Crystal record: YMnFeSi2 (I-4m2)

The starting structure is a calculated one from the Open Quantum Materials Database.

Structure relaxed by PBEsol in our DFT code. Also run on that structure: the hybrid HSE06 (our DFT code) and r2SCAN+SOC (VASP).

Computing times, on virtual CPUs of a shared AMD EPYC server
Method | k-points | One run
PBEsol (our DFT code) | 10×10×10 | 65 s on 1 CPU
r2SCAN+SOC (VASP) | 10×10×10 | not given
r2SCAN (VASP) | 10×10×10 | not given
mBEEF (VASP) | 10×10×10 | not given
HSE06 (our DFT code) | 10×10×10 | 77 s on 12 CPUs
PBEsol+DMFT (w2dynamics) | 10×10×10 | not given
One run is the wall time to compute the 5-atom cell from scratch, at fixed geometry with those k-points, plus any analysis of its bands, orbitals and charges, which differs between methods. DMFT's k-points and times are for primitive cells, which can have fewer atoms, and one run covers its bands and all the iterations of its loop.

The formation energy's elemental references include antiferromagnetic fcc Mn. HSE06 tends to make a metal's bands too wide and its moments too large, so a GGA is often nearer to measurement. The density of states is a broadened average over interpolated bands, and can be 20% or more from the value at the Fermi level itself. Bulk YMnFeSi2 was computed with parallel spins. At its relaxed geometry under PBEsol, one antiparallel start ends within 15 meV per magnetic atom, so the true order is left open.

data_YMnFeSi2
_symmetry_space_group_name_H-M 'I-4m2'
_symmetry_Int_Tables_number 119
_cell_length_a 3.845
_cell_length_b 3.845
_cell_length_c 10.047
_cell_angle_alpha 90
_cell_angle_beta 90
_cell_angle_gamma 90
loop_
_atom_site_label
_atom_site_fract_x
_atom_site_fract_y
_atom_site_fract_z
Si1 0 0 0.3767
Mn1 0.5 0 0.25
Fe1 0 0.5 0.25
Y1 0 0 0

Property | Method and value
Formation energy (eV/atom) | PBEsol gives −0.715
Spin moment per atom (μB) | PBEsol gives 0.55, HSE06 gives 1.07, r2SCAN+SOC gives 0.58
Volume per atom (Å³) | PBEsol gives 14.85
Bulk modulus (GPa) | PBEsol gives 151
Density of states at E_F (states/eV per atom) | PBEsol gives 0.47, HSE06 gives 0.39, r2SCAN+SOC gives 0.36
Shear modulus (GPa) | PBEsol gives 83

It has no band gap in PBEsol, and the states at the Fermi level are mainly Fe d and Mn d. It has none in HSE06 either. Dynamical mean-field theory (PBEsol+DMFT in w2dynamics; U = 6.6 eV and J = 0.82 eV on Fe d; U = 6 eV and J = 0.76 eV on Mn d) describes the paramagnet at 600 K. Such results depend on U and J. The paramagnet is a bad metal, in which d electrons of Mn scatter too strongly to form quasiparticles, so it has no mass enhancement. It has unscreened d moments of up to 2.0 μB.

A sample of this composition has been made, with a cell that fits I4/mmm (Felner et al., 2013).

At 0 K, PBEsol finds no imaginary vibration at the zone centre.